Relaxed structures: Ag6SbAsO8

In Ag6SbAsO8, every Ag atom was replaced by Na or Au. Each began in the structure of Ag6SbAsO8, and the atoms and the lattice relaxed within its symmetry.

Ag6SbAsO8 (P23), relaxed in SCAN (VASP):
{"group": "P23", "cell": {"a": 6.19}, "sites": [["Ag", "6g", 0, 0.5, 0.2421], ["As", "1a", 0, 0, 0], ["O", "4e", 0.1602, 0.1602, 0.8398], ["O", "4e", 0.3228, 0.3228, 0.3228], ["Sb", "1b", 0.5, 0.5, 0.5]]}

Na6SbAsO8 (P23), relaxed in PBEsol (Quantum ESPRESSO):
{"group": "P23", "cell": {"a": 6.165}, "sites": [["As", "1a", 0, 0, 0], ["Na", "6g", 0, 0.5, 0.2401], ["O", "4e", 0.1622, 0.1622, 0.8378], ["O", "4e", 0.3226, 0.3226, 0.3226], ["Sb", "1b", 0.5, 0.5, 0.5]]}

Na6SbAsO8 (P23), relaxed in SCAN (VASP):
{"group": "P23", "cell": {"a": 6.088}, "sites": [["As", "1a", 0, 0, 0], ["Na", "6g", 0, 0.5, 0.2383], ["O", "4e", 0.1624, 0.1624, 0.8376], ["O", "4e", 0.3213, 0.3213, 0.3213], ["Sb", "1b", 0.5, 0.5, 0.5]]}

Au6SbAsO8 (P23), unstable to distortion according to a learned potential, relaxed in PBEsol (Quantum ESPRESSO):
{"group": "P23", "cell": {"a": 6.124}, "sites": [["As", "1a", 0, 0, 0], ["Au", "6g", 0, 0.5, 0.273], ["O", "4e", 0.1647, 0.1647, 0.8353], ["O", "4e", 0.2966, 0.2966, 0.2966], ["Sb", "1b", 0.5, 0.5, 0.5]]}

Au6SbAsO8 (P23), unstable to distortion according to a learned potential, relaxed in SCAN (VASP):
{"group": "P23", "cell": {"a": 6.141}, "sites": [["As", "1a", 0, 0, 0], ["Au", "6g", 0, 0.5, 0.2765], ["O", "4e", 0.1615, 0.1615, 0.8385], ["O", "4e", 0.298, 0.298, 0.298], ["Sb", "1b", 0.5, 0.5, 0.5]]}

Au6SbAsO8 (P23), held on the lattice of Ag6SbAsO8, relaxed in r2SCAN (VASP):
{"group": "P23", "cell": {"a": 6.212}, "sites": [["As", "1a", 0, 0, 0], ["Au", "6g", 0, 0.5, 0.2755], ["O", "4e", 0.1597, 0.1597, 0.8403], ["O", "4e", 0.3024, 0.3024, 0.3024], ["Sb", "1b", 0.5, 0.5, 0.5]]}

Au6SbAsO8 (P23), held on the lattice of Ag6SbAsO8, relaxed in PBEsol (Quantum ESPRESSO):
{"group": "P23", "cell": {"a": 6.16}, "sites": [["As", "1a", 0, 0, 0], ["Au", "6g", 0, 0.5, 0.2738], ["O", "4e", 0.164, 0.164, 0.836], ["O", "4e", 0.2979, 0.2979, 0.2979], ["Sb", "1b", 0.5, 0.5, 0.5]]}

Au6SbAsO8 (P23), held on the lattice of Ag6SbAsO8, relaxed in SCAN (VASP):
{"group": "P23", "cell": {"a": 6.189}, "sites": [["As", "1a", 0, 0, 0], ["Au", "6g", 0, 0.5, 0.278], ["O", "4e", 0.1606, 0.1606, 0.8394], ["O", "4e", 0.2998, 0.2998, 0.2998], ["Sb", "1b", 0.5, 0.5, 0.5]]}
